Relaxed structures from a DFT study of H on O's site in Nb2O5 (C2/c)

They can include metastable forms and reference structures, such as a clean host or a free molecule. Learned potentials proposed many of the starting structures, and made any amorphous part.

A periodic cell (HNb20O49, net moment 1 μB), relaxed in DD-RSH-CAM:
70
Lattice="6.3972 -7.3394 0.0298 -7.8231 -2.4465 5.3619 -4.9713 -7.3394 -5.4214" pbc="T T T"
Nb -0.744 -13.483 -4.071
O -5.332 -6.743 -4.086
Nb -3.526 -11.017 -4.04
Nb -3.536 -6.143 -4.047
O -1.729 -14.997 -3.398
O -1.707 -10.104 -3.394
O -4.183 -9.536 -2.803
O 2.179 -12.014 -2.743
O -0.756 -12.488 -2.609
O -7.154 -10.032 -2.644
O -0.747 -7.585 -2.614
O -3.232 -11.918 -2.035
O 3.157 -9.461 -2.02
O -3.218 -7.016 -2.043
Nb -4.224 -13.431 -1.363
O -6.031 -12.822 -1.375
Nb -1.435 -10.986 -1.372
Nb -7.839 -8.528 -1.414
O -6.03 -7.931 -1.39
Nb -1.435 -6.1 -1.381
O 0.366 -5.477 -1.368
Nb 2.213 -10.963 -1.316
O 0.39 -10.456 -1.284
Nb -4.225 -8.511 -1.338
Nb 2.154 -6.104 -1.3
O -2.446 -14.351 -0.705
O -8.836 -11.9 -0.733
O -2.414 -9.466 -0.708
O 3.964 -7.013 -0.667
O -2.472 -4.587 -0.686
H -4.846 -5.163 -0.184
O -4.921 -14.92 -0.109
O -4.917 -10.043 -0.128
O 1.482 -7.606 -0.092
O 1.482 -2.695 -0.088
O -7.868 -14.415 0.055
O -1.501 -11.963 0.094
O -7.866 -9.52 0.051
O -1.426 -7.073 0.082
O -1.497 -2.2 0.073
O -10.344 -10.095 0.642
O -3.879 -7.701 0.603
O -3.952 -12.552 0.671
O 2.446 -5.213 0.69
O -3.975 -2.803 0.661
O -6.751 -6.684 1.248
O -6.753 -11.627 1.316
Nb -8.559 -11.031 1.283
Nb -4.956 -11.018 1.341
O -0.357 -9.182 1.334
Nb -2.19 -8.58 1.305
Nb -8.597 -6.121 1.292
O -0.352 -4.29 1.342
Nb -2.16 -3.702 1.324
Nb 1.43 -8.609 1.376
Nb -4.975 -6.178 1.447
O -3.153 -10.112 2.012
O -9.554 -7.644 1.968
O -3.154 -5.208 1.992
O -5.63 -9.533 2.581
O 0.756 -7.092 2.602
O -5.656 -4.597 2.574
O -2.19 -7.579 2.772
O -8.578 -5.143 2.763
O -4.654 -2.107 3.348
O -4.664 -7.032 3.365
Nb -2.851 -10.962 4.018
Nb -2.852 -6.083 4.017
Nb -5.651 -3.629 4.041
O -1.066 -10.367 4.068
